Relaxed structures: IrGa3

In IrGa3, every Ir atom was replaced by Fe, Co or Re. Each began in the structure of IrGa3, and the atoms and the lattice relaxed within its symmetry.

IrGa3 (P42/mnm), relaxed in r2SCAN (VASP):
{"group": "P4_2/mnm", "cell": {"a": 6.519, "c": 6.626}, "sites": [["Ga", "4c", 0, 0.5, 0], ["Ga", "8j", 0.138, 0.138, 0.2421], ["Ir", "4f", 0.1605, 0.8395, 0.5]]}

IrGa3 (P42/mnm), relaxed in PBE (CP2K):
{"group": "P4_2/mnm", "cell": {"a": 6.578, "c": 6.756}, "sites": [["Ga", "4c", 0, 0.5, 0], ["Ga", "8j", 0.1417, 0.1417, 0.2487], ["Ir", "4f", 0.1612, 0.8388, 0.5]]}

FeGa3 (P42/mnm), relaxed in PBEsol (GPAW):
{"group": "P4_2/mnm", "cell": {"a": 6.2, "c": 6.479}, "sites": [["Fe", "4f", 0.1557, 0.8443, 0.5], ["Ga", "4c", 0, 0.5, 0], ["Ga", "8j", 0.1561, 0.1561, 0.2624]]}

ReGa3 (P42/mnm), relaxed in r2SCAN (VASP):
{"group": "P4_2/mnm", "cell": {"a": 6.474, "c": 7.021}, "sites": [["Ga", "4c", 0, 0.5, 0], ["Ga", "8j", 0.1662, 0.1662, 0.2557], ["Re", "4f", 0.1434, 0.8566, 0.5]]}

ReGa3 (P42/mnm), relaxed in PBE (CP2K):
{"group": "P4_2/mnm", "cell": {"a": 6.526, "c": 7.124}, "sites": [["Ga", "4c", 0, 0.5, 0], ["Ga", "8j", 0.1678, 0.1678, 0.2553], ["Re", "4f", 0.142, 0.858, 0.5]]}

FeGa3 (P42/mnm), held on the lattice of IrGa3, relaxed in PBEsol (GPAW):
{"group": "P4_2/mnm", "cell": {"a": 6.51, "c": 6.608}, "sites": [["Fe", "4f", 0.1578, 0.8422, 0.5], ["Ga", "4c", 0, 0.5, 0], ["Ga", "8j", 0.1545, 0.1545, 0.2647]]}

FeGa3 (P42/mnm), held on the lattice of IrGa3, relaxed in PBE (CP2K):
{"group": "P4_2/mnm", "cell": {"a": 6.577, "c": 6.76}, "sites": [["Fe", "4f", 0.1584, 0.8416, 0.5], ["Ga", "4c", 0, 0.5, 0], ["Ga", "8j", 0.1547, 0.1547, 0.2659]]}
